Relaxed structures: CoAgSi2

Biaxial strain was applied to CoAgSi2 in the (100) plane. Positive strain is tensile. Indices refer to the conventional cell of the ordered crystal (Pmc21). The atoms and the rest of the lattice relaxed, so that the only stress is the imposed one.

CoAgSi2 (Pmc21), -1% biaxial strain in the (100) plane, relaxed in PBEsol (Quantum ESPRESSO):
{"group": "Pmc2_1", "cell": {"a": 3.4, "b": 6.032, "c": 5.322}, "sites": [["Ag", "2b", 0.5, 0.4309, 0.5062], ["Co", "2a", 0, 0.0617, 0.5094], ["Si", "2a", 0, 0.2835, 0.1654], ["Si", "2b", 0.5, 0.1219, 0.8189]]}

CoAgSi2 (Pmc21), -2% biaxial strain in the (100) plane, relaxed in PBEsol (Quantum ESPRESSO):
{"group": "Pmc2_1", "cell": {"a": 3.45, "b": 5.971, "c": 5.268}, "sites": [["Ag", "2b", 0.5, 0.4297, 0.5055], ["Co", "2a", 0, 0.0615, 0.5105], ["Si", "2a", 0, 0.2869, 0.1645], ["Si", "2b", 0.5, 0.1182, 0.8195]]}

CoAgSi2 (Pmc21), -3% biaxial strain in the (100) plane, relaxed in PBEsol (Quantum ESPRESSO):
{"group": "Pmc2_1", "cell": {"a": 3.503, "b": 5.91, "c": 5.215}, "sites": [["Ag", "2b", 0.5, 0.4283, 0.5049], ["Co", "2a", 0, 0.0611, 0.5116], ["Si", "2a", 0, 0.2907, 0.1636], ["Si", "2b", 0.5, 0.1138, 0.8199]]}

CoAgSi2 (Pmc21), -3% biaxial strain in the (100) plane, other dimensions held, relaxed in PBEsol (Quantum ESPRESSO):
{"group": "Pmc2_1", "cell": {"a": 3.351, "b": 5.91, "c": 5.215}, "sites": [["Ag", "2b", 0.5, 0.4305, 0.5033], ["Co", "2a", 0, 0.0645, 0.512], ["Si", "2a", 0, 0.2854, 0.1631], ["Si", "2b", 0.5, 0.123, 0.8216]]}
